Computed properties of La8P4SeS2 (C2/m)

La8P4SeS2 was built from La8P4S3 (C2/m) by replacing 33.3% of the S by Se in an ordered pattern.

Structure relaxed by r2SCAN in a DFT program. Relaxed separately: the hybrid HSE06 and PBEsol.

Computing times, on virtual CPUs of a shared AMD EPYC server
Method | k-points | One run
r2SCAN | 5×5×5 | 94 s on 2 CPUs
PBEsol | 5×5×5 | 2 min on 1 CPU
r2SCAN+D4 | 5×5×5 | 66 s on 2 CPUs
HSE06 | 5×5×5 | 86 s on 8 CPUs
HSEsol | 5×5×5 | 92 s on 8 CPUs
One run is the wall time to compute the 15-atom cell from scratch, at fixed geometry with those k-points, plus any analysis of its bands, orbitals and charges, which differs between methods.

The formation energy's elemental references include orthorhombic P and the S8 molecule. HSE06 tends to make a metal's bands too wide and its moments too large, so a GGA is often nearer to measurement. The density of states is a broadened average over interpolated bands, and can be 20% or more from the value at the Fermi level itself.

Property | Method and value
Formation energy (eV/atom) | r2SCAN gives −1.960, HSE06 gives −1.930, PBEsol gives −1.728
Volume per atom (Å³) | r2SCAN gives 28.84, HSE06 gives 28.49, PBEsol gives 27.57
Bulk modulus (GPa) | r2SCAN gives 69, PBEsol gives 72
Density of states within 0.4 eV of E_F (states/eV per atom) | r2SCAN gives 0.55, HSE06 gives 0.42, PBEsol gives 0.59
Shear modulus (GPa) | r2SCAN gives 40, PBEsol gives 39

It has no band gap in r2SCAN, and the states at the Fermi level are mainly La d. It has none in HSE06 or HSEsol either.

At 0 K, the machine-learned potential PET-OMat-S finds no imaginary vibration at the zone centre.

data_La8P4SeS2
_symmetry_space_group_name_H-M 'C2/m'
_symmetry_Int_Tables_number 12
_cell_length_a 11.982
_cell_length_b 12.011
_cell_length_c 8.477
_cell_angle_alpha 90
_cell_angle_beta 134.84
_cell_angle_gamma 90
loop_
_atom_site_label
_atom_site_fract_x
_atom_site_fract_y
_atom_site_fract_z
P1 0 0 0
P2 0 0 0.5
P3 0.25 0.25 0
Se1 0 0.5 0.5
S1 0.25 0.25 0.5
La1 0 0.2457 0
La2 0 0.2449 0.5
La3 0.2387 0 0.488
La4 0.7567 0 0.0088